Relaxed structures: La2CoNi7Zn2

Biaxial strain was applied to La2CoNi7Zn2 in the (0001) plane. Positive strain is tensile. The atoms and the rest of the lattice relaxed, so that the only stress is the imposed one.

La2CoNi7Zn2 (P-6m2), +1% biaxial strain in the (0001) plane, spin-polarized, relaxed in PBEsol (VASP):
{"group": "P-6m2", "cell": {"a": 5.087, "c": 7.728}, "sites": [["Co", "1a", 0, 0, 0], ["La", "1c", "1/3", "2/3", 0], ["La", "1d", "1/3", "2/3", 0.5], ["Ni", "1b", 0, 0, 0.5], ["Ni", "6n", 0.3261, 0.1631, 0.2487], ["Zn", "1e", "2/3", "1/3", 0], ["Zn", "1f", "2/3", "1/3", 0.5]]}

La2CoNi7Zn2 (P-6m2), +2% biaxial strain in the (0001) plane, spin-polarized, relaxed in PBEsol (VASP):
{"group": "P-6m2", "cell": {"a": 5.137, "c": 7.674}, "sites": [["Co", "1a", 0, 0, 0], ["La", "1c", "1/3", "2/3", 0], ["La", "1d", "1/3", "2/3", 0.5], ["Ni", "1b", 0, 0, 0.5], ["Ni", "6n", 0.3252, 0.1626, 0.2486], ["Zn", "1e", "2/3", "1/3", 0], ["Zn", "1f", "2/3", "1/3", 0.5]]}

La2CoNi7Zn2 (P-6m2), +3% biaxial strain in the (0001) plane, spin-polarized, relaxed in PBEsol (VASP):
{"group": "P-6m2", "cell": {"a": 5.188, "c": 7.619}, "sites": [["Co", "1a", 0, 0, 0], ["La", "1c", "1/3", "2/3", 0], ["La", "1d", "1/3", "2/3", 0.5], ["Ni", "1b", 0, 0, 0.5], ["Ni", "6n", 0.3242, 0.1621, 0.2485], ["Zn", "1e", "2/3", "1/3", 0], ["Zn", "1f", "2/3", "1/3", 0.5]]}

La2CoNi7Zn2 (P-6m2), +3% biaxial strain in the (0001) plane, other dimensions held, spin-polarized, relaxed in PBEsol (VASP):
{"group": "P-6m2", "cell": {"a": 5.188, "c": 7.782}, "sites": [["Co", "1a", 0, 0, 0], ["La", "1c", "1/3", "2/3", 0], ["La", "1d", "1/3", "2/3", 0.5], ["Ni", "1b", 0, 0, 0.5], ["Ni", "6n", 0.3242, 0.1621, 0.2484], ["Zn", "1e", "2/3", "1/3", 0], ["Zn", "1f", "2/3", "1/3", 0.5]]}
